Orthorhombic TiNbAl2 from first principles

TiNbAl2 was built from TiTaAl2 (Pmmm; itself made from TiAl by substitution) by replacing Ta by Nb.

Structure relaxed by PBEsol in the program VASP. Relaxed separately: the machine-learned potential PET-OMat-S.

Computing times, on virtual CPUs of a shared server
Method | k-points | One run
PBEsol (VASP) | 13×9×7 | 51 s on 1 CPU
PET-OMat-S | n/a | under 1 s on 1 CPU
One run is the wall time to compute the 4-atom cell from scratch, at fixed geometry with those k-points, plus any analysis of its bands, orbitals and charges, which differs between methods.

The density of states is a broadened average over interpolated bands, and can be 20% or more from the value at the Fermi level itself. The Fermi velocity is from interpolated bands, which at times puts it 10 to 20% too low.

Property | PBEsol | PET-OMat-S
Formation energy (eV/atom) | −0.364 | −0.372
Volume per atom (Å³) | 16.04 | 16.54
Bulk modulus (GPa) | n/a | 126
Density of states at E_F (states/eV per atom) | 0.66 | n/a
Highest phonon at Γ (cm⁻¹) | 318 | 310
Mean Fermi velocity (10⁵ m/s) | 3.9 | n/a

It has no band gap in PBEsol, and the states at the Fermi level are mainly Ti d and Nb d.

At 0 K, PBEsol finds no imaginary vibration at the zone centre.

The crystal is orthorhombic (Pmmm). Its primitive cell in extended XYZ format, in Å:
4
Lattice="2.8166 0 0 0 4.0636 0 0 0 5.6073" pbc="T T T"
Al 0 0 4.219
Al 0 0 1.388
Ti 1.408 2.032 0
Nb 1.408 2.032 2.804